Relaxed structures: TiNbO4

A uniaxial stress strained TiNbO4 along [110]. Positive strain is tensile. The atoms and the rest of the lattice relaxed, so that the only stress is the imposed one.

TiNbO4 (I-4m2), spin-polarized, relaxed in LDA (Quantum ESPRESSO) (doubtful):
{"group": "I-4m2", "cell": {"a": 3.889, "c": 9.329}, "sites": [["Nb", "2a", 0, 0, 0], ["O", "4e", 0, 0, 0.2149], ["O", "4f", 0, 0.5, 0.5371], ["Ti", "2d", 0, 0.5, 0.75]]}

TiNbO4 (I-4m2), spin-polarized, relaxed in WC (SIESTA):
{"group": "I-4m2", "cell": {"a": 3.915, "c": 9.536}, "sites": [["Nb", "2a", 0, 0, 0], ["O", "4e", 0, 0, 0.212], ["O", "4f", 0, 0.5, 0.5394], ["Ti", "2d", 0, 0.5, 0.75]]}

TiNbO4 (I-4m2), -1.6% uniaxial strain along [110], spin-polarized, relaxed in r2SCAN (VASP):
{"group": "F222", "cell": {"a": 5.435, "b": 5.573, "c": 9.809}, "sites": [["Nb", "4a", 0, 0, 0], ["O", "8g", 0, 0, 0.2052], ["O", "8h", 0.25, 0.25, 0.5426], ["Ti", "4d", 0.25, 0.25, 0.75]]}

TiNbO4 (I-4m2), -1.6% uniaxial strain along [110], spin-polarized, relaxed in PBEsol (GPAW):
{"group": "F222", "cell": {"a": 5.427, "b": 5.56, "c": 9.63}, "sites": [["Nb", "4a", 0, 0, 0], ["O", "8g", 0, 0, 0.2089], ["O", "8h", 0.25, 0.25, 0.5404], ["Ti", "4d", 0.25, 0.25, 0.75]]}

TiNbO4 (I-4m2), -1.6% uniaxial strain along [110], spin-polarized, relaxed in WC (SIESTA):
{"group": "F222", "cell": {"a": 5.448, "b": 5.582, "c": 9.619}, "sites": [["Nb", "4a", 0, 0, 0], ["O", "8g", 0, 0, 0.2105], ["O", "8h", 0.25, 0.25, 0.5408], ["Ti", "4d", 0.25, 0.25, 0.75]]}

TiNbO4 (I-4m2), -0.8% uniaxial strain along [110], spin-polarized, relaxed in r2SCAN (VASP):
{"group": "F222", "cell": {"a": 5.479, "b": 5.548, "c": 9.782}, "sites": [["Nb", "4a", 0, 0, 0], ["O", "8g", 0, 0, 0.2055], ["O", "8h", 0.25, 0.25, 0.5422], ["Ti", "4d", 0.25, 0.25, 0.75]]}

TiNbO4 (I-4m2), -0.8% uniaxial strain along [110], spin-polarized, relaxed in PBEsol (GPAW):
{"group": "F222", "cell": {"a": 5.471, "b": 5.538, "c": 9.592}, "sites": [["Nb", "4a", 0, 0, 0], ["O", "8g", 0, 0, 0.2095], ["O", "8h", 0.25, 0.25, 0.5398], ["Ti", "4d", 0.25, 0.25, 0.75]]}

TiNbO4 (I-4m2), -0.8% uniaxial strain along [110], spin-polarized, relaxed in WC (SIESTA):
{"group": "F222", "cell": {"a": 5.492, "b": 5.559, "c": 9.576}, "sites": [["Nb", "4a", 0, 0, 0], ["O", "8g", 0, 0, 0.2112], ["O", "8h", 0.25, 0.25, 0.5401], ["Ti", "4d", 0.25, 0.25, 0.75]]}

TiNbO4 (I-4m2), +0.8% uniaxial strain along [110], spin-polarized, relaxed in r2SCAN (VASP):
{"group": "F222", "cell": {"a": 5.498, "b": 5.567, "c": 9.734}, "sites": [["Nb", "4a", 0, 0, 0], ["O", "8g", 0, 0, 0.2061], ["O", "8h", 0.25, 0.25, 0.0415], ["Ti", "4c", 0.25, 0.25, 0.25]]}

TiNbO4 (I-4m2), +0.8% uniaxial strain along [110], spin-polarized, relaxed in PBEsol (GPAW):
{"group": "F222", "cell": {"a": 5.492, "b": 5.559, "c": 9.524}, "sites": [["Nb", "4a", 0, 0, 0], ["O", "8g", 0, 0, 0.2107], ["O", "8h", 0.25, 0.25, 0.0387], ["Ti", "4c", 0.25, 0.25, 0.25]]}

TiNbO4 (I-4m2), +0.8% uniaxial strain along [110], spin-polarized, relaxed in WC (SIESTA):
{"group": "F222", "cell": {"a": 5.51, "b": 5.581, "c": 9.516}, "sites": [["Nb", "4a", 0, 0, 0], ["O", "8g", 0, 0, 0.2123], ["O", "8h", 0.25, 0.25, 0.039], ["Ti", "4c", 0.25, 0.25, 0.25]]}

TiNbO4 (I-4m2), +1.6% uniaxial strain along [110], spin-polarized, relaxed in r2SCAN (VASP):
{"group": "F222", "cell": {"a": 5.473, "b": 5.612, "c": 9.712}, "sites": [["Nb", "4a", 0, 0, 0], ["O", "8g", 0, 0, 0.2064], ["O", "8h", 0.25, 0.25, 0.0412], ["Ti", "4c", 0.25, 0.25, 0.25]]}

TiNbO4 (I-4m2), +1.6% uniaxial strain along [110], spin-polarized, relaxed in PBEsol (GPAW):
{"group": "F222", "cell": {"a": 5.467, "b": 5.603, "c": 9.497}, "sites": [["Nb", "4a", 0, 0, 0], ["O", "8g", 0, 0, 0.2112], ["O", "8h", 0.25, 0.25, 0.0382], ["Ti", "4c", 0.25, 0.25, 0.25]]}

TiNbO4 (I-4m2), +1.6% uniaxial strain along [110], spin-polarized, relaxed in LDA (Quantum ESPRESSO) (doubtful):
{"group": "F222", "cell": {"a": 5.447, "b": 5.588, "c": 9.283}, "sites": [["Nb", "4a", 0, 0, 0], ["O", "8g", 0, 0, 0.2156], ["O", "8h", 0.25, 0.25, 0.0362], ["Ti", "4c", 0.25, 0.25, 0.25]]}

TiNbO4 (I-4m2), +1.6% uniaxial strain along [110], spin-polarized, relaxed in WC (SIESTA):
{"group": "F222", "cell": {"a": 5.488, "b": 5.625, "c": 9.474}, "sites": [["Nb", "4a", 0, 0, 0], ["O", "8g", 0, 0, 0.2131], ["O", "8h", 0.25, 0.25, 0.0383], ["Ti", "4c", 0.25, 0.25, 0.25]]}

TiNbO4 (I-4m2), +1.6% uniaxial strain along [110], other dimensions held, spin-polarized, relaxed in r2SCAN (VASP):
{"group": "F222", "cell": {"a": 5.523, "b": 5.612, "c": 9.758}, "sites": [["Nb", "4a", 0, 0, 0], ["O", "8g", 0, 0, 0.2054], ["O", "8h", 0.25, 0.25, 0.0415], ["Ti", "4c", 0.25, 0.25, 0.25]]}

TiNbO4 (I-4m2), +1.6% uniaxial strain along [110], other dimensions held, spin-polarized, relaxed in PBEsol (GPAW):
{"group": "F222", "cell": {"a": 5.515, "b": 5.603, "c": 9.557}, "sites": [["Nb", "4a", 0, 0, 0], ["O", "8g", 0, 0, 0.2098], ["O", "8h", 0.25, 0.25, 0.039], ["Ti", "4c", 0.25, 0.25, 0.25]]}

TiNbO4 (I-4m2), +1.6% uniaxial strain along [110], other dimensions held, spin-polarized, relaxed in WC (SIESTA):
{"group": "F222", "cell": {"a": 5.536, "b": 5.625, "c": 9.537}, "sites": [["Nb", "4a", 0, 0, 0], ["O", "8g", 0, 0, 0.2117], ["O", "8h", 0.25, 0.25, 0.0392], ["Ti", "4c", 0.25, 0.25, 0.25]]}
